Computed properties of Nb6Cu7 (R-3m)

The starting structure is a calculated one from the Open Quantum Materials Database.

How was it computed?
r2SCAN: meta-GGA DFT (our DFT code), gave the structure
HSE06: hybrid DFT (our DFT code), at the r2SCAN geometry
PBEsol: plane-wave DFT (our DFT code), relaxed for itself
PET-MAD-S 1.6: machine-learned potential, relaxed for itself

Computing times, on virtual CPUs of a shared AMD EPYC server
Method | k-points | One run
r2SCAN (our DFT code) | 8×8×8 | 2.7 min on 1 CPU
r2SCAN (VASP) | 8×8×8 | not given
PBEsol (our DFT code) | 8×8×8 | 88 s on 1 CPU
r2SCAN+SOC (our DFT code) | 8×8×8 | 1.9 min on 4 CPUs
HSE06 (our DFT code) | 8×8×8 | 96 s on 16 CPUs
HISS (our DFT code) | 8×8×8 | 99 s on 16 CPUs
PET-MAD-S 1.6 | n/a | under 1 s on 1 CPU
One run is the wall time to compute the 13-atom cell from scratch, at fixed geometry with those k-points, plus any analysis of its bands, orbitals and charges, which differs between methods.

HSE06 tends to make a metal's bands too wide and its moments too large, so a GGA is often nearer to measurement. The density of states is a broadened average over interpolated bands, and can be 20% or more from the value at the Fermi level itself.

Where are the atoms?
The crystal is trigonal, R-3m (No. 166, hexagonal axes), with a = 4.939 Å, c = 26.585 Å. Its sites are Cu 3a (0, 0, 0), 18h (0.3349, 0.1674, 0.0751); Nb 6c (0, 0, 0.1694), 6c (0, 0, 0.3469), 6c (0, 0, 0.4540).

What does the calculation predict?
Property | r2SCAN | HSE06 | PBEsol | PET-MAD-S 1.6
Formation energy (eV/atom) | 0.028 | n/a | 0.023 | 0.019
Volume per atom (Å³) | 14.40 | n/a | 14.10 | 14.46
Bulk modulus (GPa) | n/a | n/a | 186 | 162
Density of states within 0.4 eV of E_F (states/eV per atom) | 0.96 | 0.80 | 0.99 | n/a
Shear modulus (GPa) | n/a | n/a | 77 | 68
Debye temperature from elasticity (K) | n/a | n/a | 401 | 380
Highest phonon at Γ (cm⁻¹) | n/a | n/a | 316 | 302

It has no band gap in r2SCAN, and the states at the Fermi level are mainly Nb d. It has none in HSE06 or HISS either.

What is known of its stability?
At 0 K, PBEsol finds no imaginary vibration at the zone centre. In r2SCAN it is unstable against its elements.